Relaxed structures: SiGe

In SiGe, every Si atom was replaced by Ti, Sn or Ta. Each began in the structure of SiGe, and the atoms and the lattice relaxed within its symmetry.

SiGe (P63mc), relaxed in RPBE (GPAW):
{"group": "P6_3mc", "cell": {"a": 3.981, "c": 6.571}, "sites": [["Ge", "2b", "1/3", "2/3", 0.0003], ["Si", "2b", "1/3", "2/3", 0.3747]]}

SiGe (P63mc), relaxed in SCAN (GPAW):
{"group": "P6_3mc", "cell": {"a": 3.903, "c": 6.453}, "sites": [["Ge", "2b", "1/3", "2/3", 0.0006], ["Si", "2b", "1/3", "2/3", 0.3744]]}

SiGe (P63mc), relaxed in PBEsol (SIESTA):
{"group": "P6_3mc", "cell": {"a": 3.93, "c": 6.481}, "sites": [["Ge", "2b", "1/3", "2/3", 0.0004], ["Si", "2b", "1/3", "2/3", 0.3746]]}

TiGe (P63/mmc), relaxed in RPBE (GPAW):
{"group": "P6_3/mmc", "cell": {"a": 4.487, "c": 5.1}, "sites": [["Ge", "2d", "1/3", "2/3", 0.75], ["Ti", "2c", "1/3", "2/3", 0.25]]}

TiGe (P63/mmc), relaxed in PBEsol (SIESTA):
{"group": "P6_3/mmc", "cell": {"a": 4.41, "c": 5.025}, "sites": [["Ge", "2d", "1/3", "2/3", 0.75], ["Ti", "2c", "1/3", "2/3", 0.25]]}

SnGe (P63mc), relaxed in RPBE (GPAW):
{"group": "P6_3mc", "cell": {"a": 4.422, "c": 7.269}, "sites": [["Ge", "2b", "1/3", "2/3", 0], ["Sn", "2b", "1/3", "2/3", 0.375]]}

SnGe (P63mc), relaxed in PBEsol (SIESTA):
{"group": "P6_3mc", "cell": {"a": 4.342, "c": 7.134}, "sites": [["Ge", "2b", "1/3", "2/3", 0.0001], ["Sn", "2b", "1/3", "2/3", 0.3749]]}

TaGe (P63/mmc), unstable to distortion according to a learned potential, relaxed in RPBE (GPAW):
{"group": "P6_3/mmc", "cell": {"a": 4.513, "c": 5.152}, "sites": [["Ge", "2d", "1/3", "2/3", 0.75], ["Ta", "2c", "1/3", "2/3", 0.25]]}

TaGe (P63/mmc), unstable to distortion according to a learned potential, relaxed in SCAN (GPAW):
{"group": "P6_3/mmc", "cell": {"a": 4.415, "c": 5.038}, "sites": [["Ge", "2d", "1/3", "2/3", 0.75], ["Ta", "2c", "1/3", "2/3", 0.25]]}
